Relaxed structures: Ti2O3

Films of Ti2O3 with (0001) faces were cut to different thicknesses. Each has the bulk's composition, and bare surfaces. The in-plane lattice was held at the bulk's, and all atoms relaxed.

The (0001) surface of Ti2O3 (R-3c), 7.0 Å film, relaxed in PBEsol (GPAW):
15
Lattice="5.0493 0 0 -2.5247 4.3728 0 0 0 19.6116" pbc="T T F"
Ti 2.525 1.458 7.036
O -0.754 1.415 7.463
O 1.676 3.012 7.463
O -0.922 4.318 7.463
Ti 0 2.915 8.529
Ti 0 0 8.707
O 0.818 1.499 9.806
O -1.636 2.915 9.806
O 0.818 4.332 9.806
Ti 2.525 1.458 10.904
Ti 0 2.915 11.083
O 1.771 0.042 12.149
O 4.127 1.513 12.149
O 1.676 2.818 12.149
Ti 0 0 12.575
